Crystal record: Na2Mn3BiO8 (R-3m)

The starting structure is that of Li2Ni3SbO8 (R-3m), with Ni replaced by Mn, Li replaced by Na, and Sb replaced by Bi.

Method
VASP relaxed the atoms and the lattice in PBE+U, with PBE PAW potentials (O, Na_pv, Mn_pv, Bi), a 520 eV cutoff, Gaussian smearing of 0.05 eV, U = 3.9 eV on Mn d and 4×4×4 k-points along the computed cell's own vectors. r2SCAN was run once at that geometry, with no U, from the same starting spins. The spins are collinear and spin–orbit coupling is left out, so no moment has an orbital part. An atom's moment is the part within a sphere round it, so the atoms' moments needn't add up to the cell's. In a test, such moments on V to Ni lay typically 0.2 to 0.4 μB from measured ordered moments. In a test, a search of spin orders like the one below ended with antiparallel spins for three in four known antiferromagnets, and with parallel ones for seven in eight ferromagnets.

Computing times, on virtual CPUs of a shared server
Method | k-points | Work | Runs | Total CPU time
PBE+U (VASP) | 4×4×4 | 1 cell of 28 atoms, relaxed | 7 | 2.6 h
r2SCAN (VASP) | 4×4×4 | 1 cell of 28 atoms, fixed geometry | 1 | 78 min
A total includes any relaxation, mostly from another method's geometry, and further runs for band edges, spin states, other properties or references, whose cells and meshes can differ.

A machine-learned potential finds that the relaxed structure, once disturbed, distorts and gains about 28 meV per atom or more. The PBE+U formation energy is against the pure elements, each relaxed by the same method but with no U on Mn. It includes the fitted corrections of Wang et al. (2021) that the Materials Project uses: −0.687 eV for each O and −1.668 eV for each Mn. In a test on known compounds, such values lay typically 0.05 eV per atom from measured enthalpies, and over 0.18 in one case of ten. It doesn't show whether the crystal is stable against other compounds.

Structure
The crystal is trigonal (R-3m). Its 28-atom cell in POSCAR format:
Na2Mn3BiO8
1.0
-6.2323 0 0
-3.1161 5.3973 0
3.1161 1.7991 -10.8165
O Na Mn Bi
16 4 6 2
Direct
0.7194 0.1403 0.5791
0.2878 0.3561 0.3814
0.7375 0.9064 0.3814
0.7375 0.3561 0.3814
0.2625 0.1439 0.1186
0.2625 0.5936 0.1186
0.7122 0.1439 0.1186
0.2806 0.3597 0.9209
0.7194 0.6403 0.0791
0.2878 0.8561 0.8814
0.7375 0.4064 0.8814
0.7375 0.8561 0.8814
0.2625 0.6439 0.6186
0.2625 0.0936 0.6186
0.7122 0.6439 0.6186
0.2806 0.8597 0.4209
0.8615 0.0693 0.7922
0.1385 0.4307 0.7078
0.8615 0.5693 0.2922
0.1385 0.9307 0.2078
0.5 0 0.5
0.5 0.5 0.5
0 0 0.5
0.5 0.5 0
0.5 0 0
0 0.5 0
0.5 0.25 0.25
0.5 0.75 0.75

Spin moments in μB, in the same order of atoms:
PBE+U: −0.18 0.01 0.01 0.01 −0.01 −0.01 −0.01 0.18 0.18 −0.01 −0.01 −0.01 0.01 0.01 0.01 −0.18 0.00 0.00 0.00 0.00 3.94 3.94 3.94 −3.94 −3.94 −3.94 0.00 0.00
r2SCAN: −0.12 0.03 0.03 0.03 −0.03 −0.03 −0.03 0.12 0.12 −0.03 −0.03 −0.03 0.03 0.03 0.03 −0.12 0.00 0.00 0.00 0.00 3.79 3.79 3.79 −3.79 −3.79 −3.79 0.00 0.00

Results
Property | Method and value
Net spin moment of the 28-atom cell | PBE+U gives 0.00 μB, r2SCAN gives 0.00 μB
Formation energy | PBE+U gives −1.811 eV/atom
Volume | PBE+U gives 12.99 Å³ per atom

In PBE+U the state given has antiparallel spins that cancel, and a gap at the computed k-points. Its spins started with sizes of 5 μB on Mn. The cell was doubled to hold this order. The crystal was first relaxed from a start with parallel spins, and two other patterns of signs were then tried at that geometry. The lower lay 6 meV per atom of Mn below the first state, so it was relaxed in its turn and is the one given. The first had parallel spins, with a net moment of 23.97 μB for this cell. So small a difference leaves the true order open. The relaxation kept the symmetry of the atoms and their starting spins. Any distortions of under 0.02 Å were then averaged out.